Relaxed structures: ScCu2AlO4

One point defect at a time was put into ScCu2AlO4: O vacancy (next to 1 Cu and 3 Sc); O vacancy (next to 3 Al and 1 Cu); Sc vacancy. The perfect cell has 32 atoms. Its lattice was held, and the atoms relaxed.

A neutral O vacancy (next to 1 Cu and 3 Sc) in ScCu2AlO4 (P-3m1), 32-atom cell, relaxed in r2SCAN (our DFT code):
{"group": "P3m1", "cell": {"a": 6.057, "c": 11.388}, "sites": [["Al", "1b", "1/3", "2/3", 0.9984], ["Al", "3d", 0.3301, 0.1651, 0.0023], ["Cu", "1a", 0, 0, 0.2705], ["Cu", "1c", "2/3", "1/3", 0.755], ["Cu", "3d", 0.0082, 0.5041, 0.2431], ["Cu", "3d", 0.1605, 0.321, 0.7554], ["O", "1a", 0, 0, 0.0848], ["O", "1c", "2/3", "1/3", 0.5914], ["O", "1c", "2/3", "1/3", 0.9189], ["O", "3d", 0.0012, 0.5006, 0.0804], ["O", "3d", 0.0075, 0.5038, 0.4041], ["O", "3d", 0.1608, 0.3216, 0.5931], ["O", "3d", 0.1662, 0.3324, 0.9185], ["Sc", "1b", "1/3", "2/3", 0.5095], ["Sc", "3d", 0.3351, 0.1676, 0.4923]]}

A neutral O vacancy (next to 1 Cu and 3 Sc) in ScCu2AlO4 (P-3m1), 32-atom cell, relaxed in PBE (VASP):
{"group": "P3m1", "cell": {"a": 6.131, "c": 11.497}, "sites": [["Al", "1b", "1/3", "2/3", 0.9983], ["Al", "3d", 0.3297, 0.1648, 0.0023], ["Cu", "1a", 0, 0, 0.2728], ["Cu", "1c", "2/3", "1/3", 0.7554], ["Cu", "3d", 0.0067, 0.5034, 0.2431], ["Cu", "3d", 0.1608, 0.3216, 0.755], ["O", "1a", 0, 0, 0.0838], ["O", "1c", "2/3", "1/3", 0.5915], ["O", "1c", "2/3", "1/3", 0.9194], ["O", "3d", 0.0013, 0.5006, 0.08], ["O", "3d", 0.0061, 0.503, 0.4046], ["O", "3d", 0.1613, 0.3226, 0.5922], ["O", "3d", 0.1664, 0.3328, 0.9186], ["Sc", "1b", "1/3", "2/3", 0.5078], ["Sc", "3d", 0.3358, 0.1679, 0.4932]]}

A neutral O vacancy (next to 1 Cu and 3 Sc) in ScCu2AlO4 (P-3m1), 32-atom cell, relaxed in PBE+U+D3(BJ)-ATM (our DFT code):
{"group": "P3m1", "cell": {"a": 6.063, "c": 11.538}, "sites": [["Al", "1b", "1/3", "2/3", 0.9984], ["Al", "3d", 0.3297, 0.1649, 0.0023], ["Cu", "1a", 0, 0, 0.2725], ["Cu", "1c", "2/3", "1/3", 0.7559], ["Cu", "3d", 0.006, 0.503, 0.2429], ["Cu", "3d", 0.1616, 0.3233, 0.7552], ["O", "1a", 0, 0, 0.0833], ["O", "1c", "2/3", "1/3", 0.591], ["O", "1c", "2/3", "1/3", 0.9197], ["O", "3d", 0.0012, 0.5006, 0.0795], ["O", "3d", 0.0052, 0.5026, 0.4054], ["O", "3d", 0.1615, 0.323, 0.5916], ["O", "3d", 0.1665, 0.333, 0.9187], ["Sc", "1b", "1/3", "2/3", 0.5067], ["Sc", "3d", 0.3363, 0.1682, 0.4939]]}

A neutral O vacancy (next to 3 Al and 1 Cu) in ScCu2AlO4 (P-3m1), 32-atom cell, relaxed in r2SCAN (our DFT code):
{"group": "P3m1", "cell": {"a": 6.057, "c": 11.388}, "sites": [["Al", "1c", "2/3", "1/3", 0.9952], ["Al", "3d", 0.1698, 0.3397, 0.9968], ["Cu", "1a", 0, 0, 0.7911], ["Cu", "1b", "1/3", "2/3", 0.2452], ["Cu", "3d", 0.3169, 0.1584, 0.24], ["Cu", "3d", 0.5029, 0.0059, 0.7561], ["O", "1a", 0, 0, 0.605], ["O", "1b", "1/3", "2/3", 0.0804], ["O", "1b", "1/3", "2/3", 0.4066], ["O", "3d", 0.0002, 0.5001, 0.9192], ["O", "3d", 0.3214, 0.1607, 0.0744], ["O", "3d", 0.3267, 0.1633, 0.4016], ["O", "3d", 0.5036, 0.0073, 0.5956], ["Sc", "1c", "2/3", "1/3", 0.4898], ["Sc", "3d", 0.1652, 0.3305, 0.5054]]}

A neutral O vacancy (next to 3 Al and 1 Cu) in ScCu2AlO4 (P-3m1), 32-atom cell, relaxed in PBE (VASP):
{"group": "P3m1", "cell": {"a": 6.131, "c": 11.497}, "sites": [["Al", "1c", "2/3", "1/3", 0.9946], ["Al", "3d", 0.1701, 0.3402, 0.9972], ["Cu", "1a", 0, 0, 0.7936], ["Cu", "1b", "1/3", "2/3", 0.2454], ["Cu", "3d", 0.3175, 0.1588, 0.2401], ["Cu", "3d", 0.5027, 0.0054, 0.7558], ["O", "1a", 0, 0, 0.6035], ["O", "1b", "1/3", "2/3", 0.0801], ["O", "1b", "1/3", "2/3", 0.407], ["O", "3d", 0.0002, 0.5001, 0.9194], ["O", "3d", 0.321, 0.1605, 0.0739], ["O", "3d", 0.3273, 0.1637, 0.4021], ["O", "3d", 0.5034, 0.0069, 0.595], ["Sc", "1c", "2/3", "1/3", 0.4899], ["Sc", "3d", 0.1652, 0.3303, 0.5053]]}

A neutral O vacancy (next to 3 Al and 1 Cu) in ScCu2AlO4 (P-3m1), 32-atom cell, relaxed in PBE+U+D3(BJ)-ATM (our DFT code):
{"group": "P3m1", "cell": {"a": 6.063, "c": 11.538}, "sites": [["Al", "1c", "2/3", "1/3", 0.9943], ["Al", "3d", 0.1706, 0.3412, 0.9979], ["Cu", "1a", 0, 0, 0.7942], ["Cu", "1b", "1/3", "2/3", 0.2461], ["Cu", "3d", 0.3188, 0.1594, 0.2401], ["Cu", "3d", 0.5022, 0.0043, 0.7554], ["O", "1a", 0, 0, 0.6023], ["O", "1b", "1/3", "2/3", 0.0807], ["O", "1b", "1/3", "2/3", 0.4077], ["O", "3d", 0.0011, 0.5005, 0.9197], ["O", "3d", 0.3209, 0.1604, 0.0734], ["O", "3d", 0.3275, 0.1638, 0.4025], ["O", "3d", 0.5034, 0.0069, 0.5941], ["Sc", "1c", "2/3", "1/3", 0.4902], ["Sc", "3d", 0.1651, 0.3302, 0.5051]]}

A neutral Sc vacancy in ScCu2AlO4 (P-3m1), 32-atom cell, spin-polarized, relaxed in r2SCAN (our DFT code):
{"group": "P-3m1", "cell": {"a": 6.057, "c": 11.388}, "sites": [["Al", "1a", 0, 0, 0], ["Al", "3e", 0, 0.5, 0], ["Cu", "2d", "1/3", "2/3", 0.7566], ["Cu", "6i", 0.1831, 0.3662, 0.2435], ["O", "2d", "1/3", "2/3", 0.5989], ["O", "2d", "1/3", "2/3", 0.9192], ["O", "6i", 0.1671, 0.3342, 0.0802], ["O", "6i", 0.1766, 0.3533, 0.3966], ["Sc", "3f", 0, 0.5, 0.5]]}

A neutral Sc vacancy in ScCu2AlO4 (P-3m1), 32-atom cell, spin-polarized, relaxed in PBE (VASP):
{"group": "P-3m1", "cell": {"a": 6.131, "c": 11.497}, "sites": [["Al", "1a", 0, 0, 0], ["Al", "3e", 0, 0.5, 0], ["Cu", "2d", "1/3", "2/3", 0.7565], ["Cu", "6i", 0.18, 0.3601, 0.2433], ["O", "2d", "1/3", "2/3", 0.5979], ["O", "2d", "1/3", "2/3", 0.9196], ["O", "6i", 0.1669, 0.3338, 0.0799], ["O", "6i", 0.1773, 0.3545, 0.3974], ["Sc", "3f", 0, 0.5, 0.5]]}

A neutral Sc vacancy in ScCu2AlO4 (P-3m1), 32-atom cell, spin-polarized, relaxed in PBE+U+D3(BJ)-ATM (our DFT code):
{"group": "P-3m1", "cell": {"a": 6.063, "c": 11.538}, "sites": [["Al", "1a", 0, 0, 0], ["Al", "3e", 0, 0.5, 0], ["Cu", "2d", "1/3", "2/3", 0.7565], ["Cu", "6i", 0.1808, 0.3617, 0.2427], ["O", "2d", "1/3", "2/3", 0.5968], ["O", "2d", "1/3", "2/3", 0.9198], ["O", "6i", 0.1668, 0.3335, 0.0797], ["O", "6i", 0.176, 0.3521, 0.398], ["Sc", "3f", 0, 0.5, 0.5]]}
